Relaxed structures: TlBr

Films of TlBr with (001) faces were cut to different thicknesses. Each has the bulk's composition, and bare surfaces. The in-plane lattice was held at the bulk's, and all atoms relaxed.

The (001) surface of TlBr (Fm-3m), 6.8 Å film, relaxed in PBE (Quantum ESPRESSO):
4
Lattice="4.7778 0 0 0 4.7778 0 0 0 16.3873" pbc="T T F"
Tl 2.389 2.389 6.548
Br 0 0 6.711
Br 2.389 2.389 9.676
Tl 0 0 9.839

The (001) surface of TlBr (Fm-3m), 10.2 Å film, relaxed in PBE (Quantum ESPRESSO):
6
Lattice="4.7778 0 0 0 4.7778 0 0 0 19.7745" pbc="T T F"
Br 0 0 6.57
Tl 2.389 2.389 6.592
Tl 0 0 9.887
Br 2.389 2.389 9.887
Br 0 0 13.204
Tl 2.389 2.389 13.182

The (001) surface of TlBr (Fm-3m), 13.5 Å film, relaxed in PBE (Quantum ESPRESSO):
8
Lattice="4.7778 0 0 0 4.7778 0 0 0 23.1618" pbc="T T F"
Tl 2.389 2.389 6.542
Br 0 0 6.638
Br 2.389 2.389 9.736
Tl 0 0 9.853
Tl 2.389 2.389 13.309
Br 0 0 13.426
Br 2.389 2.389 16.524
Tl 0 0 16.62

The (001) surface of TlBr (Fm-3m), 16.9 Å film, relaxed in PBE (Quantum ESPRESSO):
10
Lattice="4.7778 0 0 0 4.7778 0 0 0 26.549" pbc="T T F"
Br 0 0 6.594
Tl 2.389 2.389 6.576
Br 2.389 2.389 9.822
Tl 0 0 9.855
Br 0 0 13.275
Tl 2.389 2.389 13.275
Tl 0 0 16.694
Br 2.389 2.389 16.727
Br 0 0 19.955
Tl 2.389 2.389 19.973
